Relaxed structures: Ca4Al6O13

In Ca4Al6O13, one Al atom in 12 was replaced by C or Rh. All runs used one cell of 46 atoms, in which the atoms and the lattice relaxed.

Ca4Al6O13 (I-43m), relaxed in r2SCAN+D3(BJ):
{"group": "I-43m", "cell": {"a": 8.769}, "sites": [["Al", "12d", 0, 0.25, 0.5], ["Ca", "8c", 0.1534, 0.1534, 0.1534], ["O", "2a", 0, 0, 0], ["O", "24g", 0.0905, 0.3605, 0.6395]]}

C substituting for Al in Ca4Al6O13 (I-43m), 1 in 12, relaxed in r2SCAN:
{"group": "P-4", "cell": {"a": 8.681, "c": 8.684}, "sites": [["Al", "1a", 0, 0, 0], ["Al", "1c", 0.5, 0.5, 0], ["Al", "1d", 0.5, 0.5, 0.5], ["Al", "4h", 0.0236, 0.7658, 0.7381], ["Al", "4h", 0.2445, 0.4857, 0.7395], ["C", "1b", 0, 0, 0.5], ["Ca", "4h", 0.141, 0.668, 0.3814], ["Ca", "4h", 0.1694, 0.3642, 0.0757], ["O", "2g", 0, 0.5, 0.2322], ["O", "4h", 0.0621, 0.1177, 0.5892], ["O", "4h", 0.1112, 0.8797, 0.8787], ["O", "4h", 0.1376, 0.3282, 0.8125], ["O", "4h", 0.1463, 0.636, 0.6464], ["O", "4h", 0.3314, 0.5627, 0.9063], ["O", "4h", 0.3746, 0.3949, 0.6171]]}

C substituting for Al in Ca4Al6O13 (I-43m), 1 in 12, relaxed in PBEsol:
{"group": "P-4", "cell": {"a": 8.667, "c": 8.667}, "sites": [["Al", "1a", 0, 0, 0], ["Al", "1c", 0.5, 0.5, 0], ["Al", "1d", 0.5, 0.5, 0.5], ["Al", "4h", 0.0244, 0.7663, 0.7377], ["Al", "4h", 0.2441, 0.4858, 0.7394], ["C", "1b", 0, 0, 0.5], ["Ca", "4h", 0.1403, 0.6675, 0.3797], ["Ca", "4h", 0.169, 0.3652, 0.0755], ["O", "2g", 0, 0.5, 0.2315], ["O", "4h", 0.0644, 0.1169, 0.5894], ["O", "4h", 0.1141, 0.8811, 0.8779], ["O", "4h", 0.1371, 0.3278, 0.8145], ["O", "4h", 0.146, 0.6356, 0.6431], ["O", "4h", 0.3297, 0.5647, 0.9075], ["O", "4h", 0.3759, 0.3925, 0.6185]]}

C substituting for Al in Ca4Al6O13 (I-43m), 1 in 12, relaxed in r2SCAN+D3(BJ):
{"group": "P-4", "cell": {"a": 8.651, "c": 8.651}, "sites": [["Al", "1a", 0, 0, 0], ["Al", "1c", 0.5, 0.5, 0], ["Al", "1d", 0.5, 0.5, 0.5], ["Al", "4h", 0.0246, 0.7658, 0.7383], ["Al", "4h", 0.2445, 0.485, 0.7395], ["C", "1b", 0, 0, 0.5], ["Ca", "4h", 0.1397, 0.6688, 0.3806], ["Ca", "4h", 0.1696, 0.3656, 0.076], ["O", "2g", 0, 0.5, 0.2321], ["O", "4h", 0.0619, 0.1183, 0.5892], ["O", "4h", 0.1129, 0.881, 0.8781], ["O", "4h", 0.1373, 0.3275, 0.8131], ["O", "4h", 0.1468, 0.6355, 0.6456], ["O", "4h", 0.3303, 0.5626, 0.9071], ["O", "4h", 0.3759, 0.3935, 0.6182]]}

Rh substituting for Al in Ca4Al6O13 (I-43m), 1 in 12, spin-polarized, relaxed in r2SCAN:
{"group": "P-4", "cell": {"a": 8.898, "c": 8.493}, "sites": [["Al", "1a", 0, 0, 0], ["Al", "1c", 0.5, 0.5, 0], ["Al", "1d", 0.5, 0.5, 0.5], ["Al", "4h", 0.0084, 0.7398, 0.7432], ["Al", "4h", 0.2541, 0.4829, 0.7514], ["Ca", "4h", 0.1415, 0.6658, 0.4052], ["Ca", "4h", 0.1662, 0.3488, 0.1077], ["O", "2g", 0, 0.5, 0.249], ["O", "4h", 0.0764, 0.1972, 0.563], ["O", "4h", 0.0919, 0.871, 0.8725], ["O", "4h", 0.1404, 0.3462, 0.8424], ["O", "4h", 0.1466, 0.6231, 0.6643], ["O", "4h", 0.3506, 0.5797, 0.8981], ["O", "4h", 0.3755, 0.3945, 0.6182], ["Rh", "1b", 0, 0, 0.5]]}

Rh substituting for Al in Ca4Al6O13 (I-43m), 1 in 12, spin-polarized, relaxed in PBEsol:
{"group": "P-4", "cell": {"a": 8.864, "c": 8.501}, "sites": [["Al", "1a", 0, 0, 0], ["Al", "1c", 0.5, 0.5, 0], ["Al", "1d", 0.5, 0.5, 0.5], ["Al", "4h", 0.0099, 0.7413, 0.7421], ["Al", "4h", 0.2541, 0.4819, 0.7507], ["Ca", "4h", 0.1394, 0.6657, 0.4041], ["Ca", "4h", 0.1654, 0.3506, 0.1062], ["O", "2g", 0, 0.5, 0.248], ["O", "4h", 0.0775, 0.1969, 0.5615], ["O", "4h", 0.0955, 0.8724, 0.8719], ["O", "4h", 0.1396, 0.3448, 0.8431], ["O", "4h", 0.1467, 0.6223, 0.6609], ["O", "4h", 0.3491, 0.5809, 0.8987], ["O", "4h", 0.3775, 0.3911, 0.6194], ["Rh", "1b", 0, 0, 0.5]]}

Rh substituting for Al in Ca4Al6O13 (I-43m), 1 in 12, spin-polarized, relaxed in r2SCAN+D3(BJ):
{"group": "P-4", "cell": {"a": 8.864, "c": 8.437}, "sites": [["Al", "1a", 0, 0, 0], ["Al", "1c", 0.5, 0.5, 0], ["Al", "1d", 0.5, 0.5, 0.5], ["Al", "4h", 0.0106, 0.7405, 0.742], ["Al", "4h", 0.2535, 0.4808, 0.7508], ["Ca", "4h", 0.1394, 0.6674, 0.4024], ["Ca", "4h", 0.1681, 0.351, 0.1073], ["O", "2g", 0, 0.5, 0.2473], ["O", "4h", 0.0752, 0.1988, 0.5601], ["O", "4h", 0.0946, 0.873, 0.8708], ["O", "4h", 0.1396, 0.3435, 0.8417], ["O", "4h", 0.1475, 0.6218, 0.6623], ["O", "4h", 0.3467, 0.5772, 0.9011], ["O", "4h", 0.3782, 0.3919, 0.6201], ["Rh", "1b", 0, 0, 0.5]]}
